Relaxed structures: V2CrCo

Films of V2CrCo with (110) faces were cut to different thicknesses. Each has the bulk's composition, and bare surfaces. The in-plane lattice was held at the bulk's, and all atoms relaxed.

The (110) surface of V2CrCo (P4/mmm), 4.1 Å film, spin-polarized, relaxed in r2SCAN (doubtful):
8
Lattice="5.7221 0 0 0 4.1127 0 0 0 15.0324" pbc="T T F"
V 1.411 2.056 6.418
V 4.311 2.056 6.418
Cr 0 0 6.593
Co 2.861 0 6.743
Co 2.861 2.056 8.289
Cr 0 2.056 8.439
V 1.411 0 8.614
V 4.311 0 8.614

The (110) surface of V2CrCo (P4/mmm), 4.1 Å film, spin-polarized, relaxed in PBEsol:
8
Lattice="5.6651 0 0 0 4.0639 0 0 0 15.0324" pbc="T T F"
V 1.379 2.032 6.539
V 4.286 2.032 6.539
Cr 0 0 6.64
Co 2.833 0 6.716
Co 2.833 2.032 8.317
Cr 0 2.032 8.392
V 1.379 0 8.493
V 4.286 0 8.493

The (110) surface of V2CrCo (P4/mmm), 6.1 Å film, spin-polarized, relaxed in r2SCAN (doubtful):
12
Lattice="5.7221 0 0 0 4.1127 0 0 0 17.0647" pbc="T T F"
V 1.416 2.056 6.405
V 4.306 2.056 6.405
Cr 0 0 6.49
Co 2.861 0 6.697
V 1.403 0 8.532
V 4.319 0 8.532
Cr 0 2.056 8.532
Co 2.861 2.056 8.532
Co 2.861 0 10.368
Cr 0 0 10.574
V 1.416 2.056 10.66
V 4.306 2.056 10.66

The (110) surface of V2CrCo (P4/mmm), 6.1 Å film, spin-polarized, relaxed in PBEsol:
12
Lattice="5.6651 0 0 0 4.0639 0 0 0 17.0647" pbc="T T F"
V 1.375 2.032 6.498
V 4.291 2.032 6.498
Cr 0 0 6.577
Co 2.833 0 6.707
V 1.393 0 8.532
V 4.273 0 8.532
Cr 0 2.032 8.532
Co 2.833 2.032 8.532
Co 2.833 0 10.358
Cr 0 0 10.488
V 1.375 2.032 10.566
V 4.291 2.032 10.566

The (110) surface of V2CrCo (P4/mmm), 8.1 Å film, spin-polarized, relaxed in r2SCAN (doubtful):
16
Lattice="5.7221 0 0 0 4.1127 0 0 0 19.0971" pbc="T T F"
V 1.405 2.056 6.403
V 4.317 2.056 6.403
Cr 0 0 6.46
Co 2.861 0 6.686
V 1.409 0 8.534
V 4.313 0 8.534
Cr 0 2.056 8.469
Co 2.861 2.056 8.524
Cr 0 0 10.628
Co 2.861 0 10.574
V 1.409 2.056 10.563
V 4.313 2.056 10.563
Co 2.861 2.056 12.411
Cr 0 2.056 12.637
V 1.405 0 12.694
V 4.317 0 12.694

The (110) surface of V2CrCo (P4/mmm), 8.1 Å film, spin-polarized, relaxed in PBEsol:
16
Lattice="5.6651 0 0 0 4.0639 0 0 0 19.0971" pbc="T T F"
V 1.369 2.032 6.523
V 4.296 2.032 6.523
Cr 0 0 6.589
Co 2.833 0 6.727
V 1.389 0 8.505
V 4.276 0 8.505
Cr 0 2.032 8.512
Co 2.833 2.032 8.58
Co 2.833 0 10.517
Cr 0 0 10.585
V 1.389 2.032 10.593
V 4.276 2.032 10.593
Co 2.833 2.032 12.37
Cr 0 2.032 12.509
V 1.369 0 12.574
V 4.296 0 12.574
